Relaxed structures: In2PSb

In In2PSb, one P atom in 7 was replaced by S or As. All runs used one cell of 28 atoms, in which the atoms and the lattice relaxed.

S substituting for P in In2PSb (R3m), 1 in 7, relaxed in PBE (VASP):
{"group": "R3", "cell": {"a": 11.878, "c": 21.798}, "sites": [["In", "3a", 0, 0, 0.1348], ["In", "3a", 0, 0, 0.6479], ["In", "9b", 0.0452, 0.2364, 0.3165], ["In", "9b", 0.0498, 0.248, 0.8026], ["In", "9b", 0.1422, 0.7142, 0.6504], ["In", "9b", 0.1429, 0.7132, 0.1356], ["P", "9b", 0.0465, 0.2363, 0.435], ["P", "9b", 0.1417, 0.7121, 0.7687], ["S", "3a", 0, 0, 0.7684], ["Sb", "3a", 0, 0, 0.2666], ["Sb", "9b", 0.0471, 0.2363, 0.934], ["Sb", "9b", 0.1424, 0.7158, 0.2679]]}

As substituting for P in In2PSb (R3m), 1 in 7, relaxed in PBE (VASP):
{"group": "R3", "cell": {"a": 11.805, "c": 21.956}, "sites": [["As", "3a", 0, 0, 0.7683], ["In", "3a", 0, 0, 0.1359], ["In", "3a", 0, 0, 0.6471], ["In", "9b", 0.0473, 0.2374, 0.3176], ["In", "9b", 0.0491, 0.2446, 0.8034], ["In", "9b", 0.1417, 0.7134, 0.1361], ["In", "9b", 0.1434, 0.7148, 0.6501], ["P", "9b", 0.0461, 0.2362, 0.4352], ["P", "9b", 0.1434, 0.7133, 0.7678], ["Sb", "3a", 0, 0, 0.2668], ["Sb", "9b", 0.0482, 0.2391, 0.9339], ["Sb", "9b", 0.1418, 0.715, 0.2665]]}
